Computed properties of CaCd5Se6 (C2/m)

This crystal was built from CaMg5Se6 (C2/m) by replacing Mg by Cd.

How was it computed?
Structure relaxed by r2SCAN in the program VASP. Also run on that structure: the hybrid HSE06 (VASP). Relaxed separately: PBEsol (GPAW).

Computing times, on virtual CPUs of a shared Intel Xeon server
Method | k-points | One run
r2SCAN (VASP) | 5×5×4 | not given
r2SCAN (GPAW) | 5×5×4 | 31 min on 8 CPUs
PBEsol (GPAW) | 5×5×4 | 3.3 min on 8 CPUs
rSCAN (VASP) | 5×5×4 | not given
mTASK (VASP) | 5×5×4 | not given
M11 (VASP) | 3×3×2 | not given
HSE06 (VASP) | 3×3×2 | not given
One run is the wall time to compute the 12-atom cell from scratch, at fixed geometry with those k-points, plus any analysis of its bands, orbitals and charges, which differs between methods.

Where are the atoms?
The crystal is monoclinic (C2/m). Its primitive cell in POSCAR format:
CaCd5Se6
1.0
-6.0853 -1.1662 3.3105
6.0853 -1.1662 3.3105
0 7.0222 0.0079
Cd Ca Se
5 1 6
Direct
0.5 0.5 0.5
0.6674 0.3326 0
0.3326 0.6674 0
0.8335 0.1665 0.5
0.1665 0.8335 0.5
0 0 0
0.2542 0.2542 0.74
0.7458 0.7458 0.26
0.9126 0.57 0.7478
0.0874 0.43 0.2522
0.43 0.0874 0.2522
0.57 0.9126 0.7478

Ca has 6 Se at 2.94 to 2.95 Å; Cd has 6 Se at 2.78 to 2.90 Å.

What does the calculation predict?
Band gap (eV): r2SCAN gives 0.75, HSE06 gives 1.12, PBEsol gives 0.26
Formation energy (eV/atom): r2SCAN gives −0.918, PBEsol gives −0.723
Volume per atom (Å³): r2SCAN gives 23.59, PBEsol gives 22.79
Harmonic-mean electron mass (m_e): r2SCAN gives 0.269

In r2SCAN the gap is indirect; the valence edge is mainly Se p; the conduction edge is mainly Cd s. M11 typically makes a semiconductor's gap 4.2 eV too wide. The hybrid M11 in the program VASP disagrees on the band gap, giving 5.82 eV.

What is known of its stability?
At 0 K, the machine-learned potential PET-OMat-S finds no imaginary vibration at the zone centre.